Computed properties of Al5Co3 (Im-3m)

This crystal was derived from Fe5Co3 (Im-3m) by replacing Fe by Al.

Method
The geometry is from PBEsol (VASP, 500 eV cutoff) under symmetry constraints. Single-point runs followed with r2SCAN+rVV10 (VASP) and all-electron LDA (FLEUR). Values from the machine-learned potential MACE-MPA-0 follow a separate relaxation.

Computing times, on virtual CPUs of a shared Intel Xeon server
Method | k-points | One run
PBEsol (VASP) | 10×10×10 | not given
LDA (FLEUR) | 10×10×10 | 17 min on 2 CPUs
r2SCAN+rVV10 (VASP) | 10×10×10 | not given
MACE-MPA-0 | n/a | under 1 s on 1 CPU
One run is the wall time to compute the 8-atom cell from scratch, at fixed geometry with those k-points, plus any analysis of its bands, orbitals and charges, which differs between methods.

The density of states is a broadened average over interpolated bands, and can be 20% or more from the value at the Fermi level itself. The spins were started parallel, and another order may lie lower.

Structure
The crystal is cubic, Im-3m (No. 229), with a = 5.800 Å. Its sites are Al 2a (0, 0, 0), 8c (1/4, 1/4, 1/4); Co 6b (0, 0, 1/2).

Stability
At 0 K, PBEsol finds it unstable, with imaginary vibration at the zone centre (down to 69i cm⁻¹).

Properties
Property | Method and value
Formation energy (eV/atom) | PBEsol gives −0.359, MACE-MPA-0 gives −0.347
Spin moment per atom (μB) | PBEsol gives 0.07, r2SCAN+rVV10 gives 0.23, LDA gives 0.00
Volume per atom (Å³) | PBEsol gives 12.19, MACE-MPA-0 gives 12.40
Bulk modulus (GPa) | MACE-MPA-0 gives 156
Density of states at E_F (states/eV per atom) | PBEsol gives 0.54, r2SCAN+rVV10 gives 0.30, LDA gives 0.59
Highest phonon at Γ (cm⁻¹) | PBEsol gives 504, MACE-MPA-0 gives 439

It has no band gap in PBEsol, and the states at the Fermi level are mainly Co d.